Relaxed structures: RuIrSi4

Biaxial strain was applied to RuIrSi4 in the (0001) plane. Positive strain is tensile. Indices refer to the conventional cell of the ordered crystal (R-3m). On the cubic axes of the simpler crystal in which Ir and Ru aren't told apart, (0001) is of the type {111}. The atoms and the rest of the lattice relaxed, so that the only stress is the imposed one.

RuIrSi4 (R-3m), -0.5% biaxial strain in the (0001) plane, relaxed in PBE (VASP):
{"group": "R-3m", "cell": {"a": 4.01, "c": 19.941}, "sites": [["Ir", "3a", 0, 0, 0], ["Ru", "3b", 0, 0, 0.5], ["Si", "6c", 0, 0, 0.1249], ["Si", "6c", 0, 0, 0.3771]]}

RuIrSi4 (R-3m), +0.5% biaxial strain in the (0001) plane, relaxed in PBE (VASP):
{"group": "R-3m", "cell": {"a": 4.05, "c": 19.615}, "sites": [["Ir", "3a", 0, 0, 0], ["Ru", "3b", 0, 0, 0.5], ["Si", "6c", 0, 0, 0.127], ["Si", "6c", 0, 0, 0.3751]]}

RuIrSi4 (R-3m), +1% biaxial strain in the (0001) plane, relaxed in PBE (VASP):
{"group": "R-3m", "cell": {"a": 4.071, "c": 19.435}, "sites": [["Ir", "3a", 0, 0, 0], ["Ru", "3b", 0, 0, 0.5], ["Si", "6c", 0, 0, 0.1284], ["Si", "6c", 0, 0, 0.3739]]}

RuIrSi4 (R-3m), +1% biaxial strain in the (0001) plane, other dimensions held, relaxed in PBE (VASP):
{"group": "R-3m", "cell": {"a": 4.071, "c": 19.772}, "sites": [["Ir", "3a", 0, 0, 0], ["Ru", "3b", 0, 0, 0.5], ["Si", "6c", 0, 0, 0.1267], ["Si", "6c", 0, 0, 0.3753]]}
